Relaxed structures: ZrTiO4

In ZrTiO4, every Ti atom was replaced by Si, Ge, Nb or Hf. Each began in the structure of ZrTiO4, and the atoms and the lattice relaxed within its symmetry.

ZrSiO4 (Pmmm), unstable to distortion according to a learned potential, relaxed in r2SCAN (VASP):
{"group": "Pmmm", "cell": {"a": 2.976, "b": 6.455, "c": 6.596}, "sites": [["O", "2o", 0.5, 0.3268, 0], ["O", "2p", 0.5, 0.2247, 0.5], ["O", "2q", 0, 0, 0.199], ["O", "2r", 0, 0.5, 0.3103], ["Si", "1e", 0, 0.5, 0], ["Si", "1h", 0.5, 0.5, 0.5], ["Zr", "1b", 0.5, 0, 0], ["Zr", "1c", 0, 0, 0.5]]}

ZrGeO4 (Pmmm), relaxed in r2SCAN (VASP):
{"group": "Pmmm", "cell": {"a": 3.078, "b": 6.603, "c": 6.658}, "sites": [["Ge", "1e", 0, 0.5, 0], ["Ge", "1h", 0.5, 0.5, 0.5], ["O", "2o", 0.5, 0.3196, 0], ["O", "2p", 0.5, 0.2127, 0.5], ["O", "2q", 0, 0, 0.1964], ["O", "2r", 0, 0.5, 0.3077], ["Zr", "1b", 0.5, 0, 0], ["Zr", "1c", 0, 0, 0.5]]}

ZrGeO4 (Pmmm), relaxed in PBEsol (VASP):
{"group": "Pmmm", "cell": {"a": 3.075, "b": 6.605, "c": 6.655}, "sites": [["Ge", "1e", 0, 0.5, 0], ["Ge", "1h", 0.5, 0.5, 0.5], ["O", "2o", 0.5, 0.3188, 0], ["O", "2p", 0.5, 0.2114, 0.5], ["O", "2q", 0, 0, 0.1961], ["O", "2r", 0, 0.5, 0.3079], ["Zr", "1b", 0.5, 0, 0], ["Zr", "1c", 0, 0, 0.5]]}

ZrNbO4 (Pmmm), unstable to distortion according to a learned potential, relaxed in PBEsol (VASP):
{"group": "Pmmm", "cell": {"a": 3.118, "b": 6.858, "c": 6.87}, "sites": [["Nb", "1e", 0, 0.5, 0], ["Nb", "1h", 0.5, 0.5, 0.5], ["O", "2o", 0.5, 0.3066, 0], ["O", "2p", 0.5, 0.2026, 0.5], ["O", "2q", 0, 0, 0.1967], ["O", "2r", 0, 0.5, 0.2952], ["Zr", "1b", 0.5, 0, 0], ["Zr", "1c", 0, 0, 0.5]]}

ZrHfO4 (Pmmm), relaxed in r2SCAN (VASP):
{"group": "Pmmm", "cell": {"a": 3.233, "b": 6.849, "c": 6.85}, "sites": [["Hf", "1c", 0, 0, 0.5], ["Hf", "1h", 0.5, 0.5, 0.5], ["O", "2m", 0, 0.1946, 0], ["O", "2n", 0, 0.3055, 0.5], ["O", "2s", 0.5, 0, 0.3076], ["O", "2t", 0.5, 0.5, 0.1967], ["Zr", "1b", 0.5, 0, 0], ["Zr", "1e", 0, 0.5, 0]]}

ZrNbO4 (Pmmm), held on the lattice of ZrTiO4, relaxed in r2SCAN (VASP):
{"group": "Pmmm", "cell": {"a": 3.126, "b": 6.689, "c": 6.729}, "sites": [["Nb", "1e", 0, 0.5, 0], ["Nb", "1h", 0.5, 0.5, 0.5], ["O", "2o", 0.5, 0.3065, 0], ["O", "2p", 0.5, 0.2014, 0.5], ["O", "2q", 0, 0, 0.1968], ["O", "2r", 0, 0.5, 0.2958], ["Zr", "1b", 0.5, 0, 0], ["Zr", "1c", 0, 0, 0.5]]}

ZrNbO4 (Pmmm), held on the lattice of ZrTiO4, relaxed in PBEsol (VASP):
{"group": "Pmmm", "cell": {"a": 3.11, "b": 6.671, "c": 6.712}, "sites": [["Nb", "1e", 0, 0.5, 0], ["Nb", "1h", 0.5, 0.5, 0.5], ["O", "2o", 0.5, 0.3068, 0], ["O", "2p", 0.5, 0.2018, 0.5], ["O", "2q", 0, 0, 0.1967], ["O", "2r", 0, 0.5, 0.2964], ["Zr", "1b", 0.5, 0, 0], ["Zr", "1c", 0, 0, 0.5]]}
